Relaxed structures: CoSi

Biaxial strain was applied to CoSi in the (111) plane. Positive strain is tensile. The atoms and the rest of the lattice relaxed, so that the only stress is the imposed one.

CoSi (Pm-3m), +1.2% biaxial strain in the (111) plane, spin-polarized, relaxed in PBE (VASP):
{"group": "R-3m", "cell": {"a": 3.985, "c": 4.766}, "sites": [["Co", "3a", 0, 0, 0], ["Si", "3b", 0, 0, 0.5]]}

CoSi (Pm-3m), +1.2% biaxial strain in the (111) plane, spin-polarized, relaxed in LDA (CP2K):
{"group": "R-3m", "cell": {"a": 3.908, "c": 4.671}, "sites": [["Co", "3a", 0, 0, 0], ["Si", "3b", 0, 0, 0.5]]}

CoSi (Pm-3m), +2.4% biaxial strain in the (111) plane, spin-polarized, relaxed in PBE (VASP):
{"group": "R-3m", "cell": {"a": 4.032, "c": 4.715}, "sites": [["Co", "3a", 0, 0, 0], ["Si", "3b", 0, 0, 0.5]]}

CoSi (Pm-3m), +2.4% biaxial strain in the (111) plane, spin-polarized, relaxed in LDA (CP2K):
{"group": "R-3m", "cell": {"a": 3.954, "c": 4.624}, "sites": [["Co", "3a", 0, 0, 0], ["Si", "3b", 0, 0, 0.5]]}

CoSi (Pm-3m), +3.6% biaxial strain in the (111) plane, spin-polarized, relaxed in PBE (VASP):
{"group": "R-3m", "cell": {"a": 4.079, "c": 4.675}, "sites": [["Co", "3a", 0, 0, 0], ["Si", "3b", 0, 0, 0.5]]}

CoSi (Pm-3m), +3.6% biaxial strain in the (111) plane, spin-polarized, relaxed in PBEsol (our DFT code):
{"group": "R-3m", "cell": {"a": 4.033, "c": 4.627}, "sites": [["Co", "3a", 0, 0, 0], ["Si", "3b", 0, 0, 0.5]]}

CoSi (Pm-3m), +3.6% biaxial strain in the (111) plane, spin-polarized, relaxed in r2SCAN (VASP):
{"group": "R-3m", "cell": {"a": 4.047, "c": 4.653}, "sites": [["Co", "3a", 0, 0, 0], ["Si", "3b", 0, 0, 0.5]]}

CoSi (Pm-3m), +3.6% biaxial strain in the (111) plane, spin-polarized, relaxed in LDA (CP2K):
{"group": "R-3m", "cell": {"a": 4.001, "c": 4.587}, "sites": [["Co", "3a", 0, 0, 0], ["Si", "3b", 0, 0, 0.5]]}

CoSi (Pm-3m), +3.6% biaxial strain in the (111) plane, other dimensions held, spin-polarized, relaxed in PBE (VASP):
{"group": "R-3m", "cell": {"a": 4.079, "c": 4.822}, "sites": [["Co", "3a", 0, 0, 0], ["Si", "3b", 0, 0, 0.5]]}

CoSi (Pm-3m), +3.6% biaxial strain in the (111) plane, other dimensions held, spin-polarized, relaxed in LDA (CP2K):
{"group": "R-3m", "cell": {"a": 4.001, "c": 4.73}, "sites": [["Co", "3a", 0, 0, 0], ["Si", "3b", 0, 0, 0.5]]}
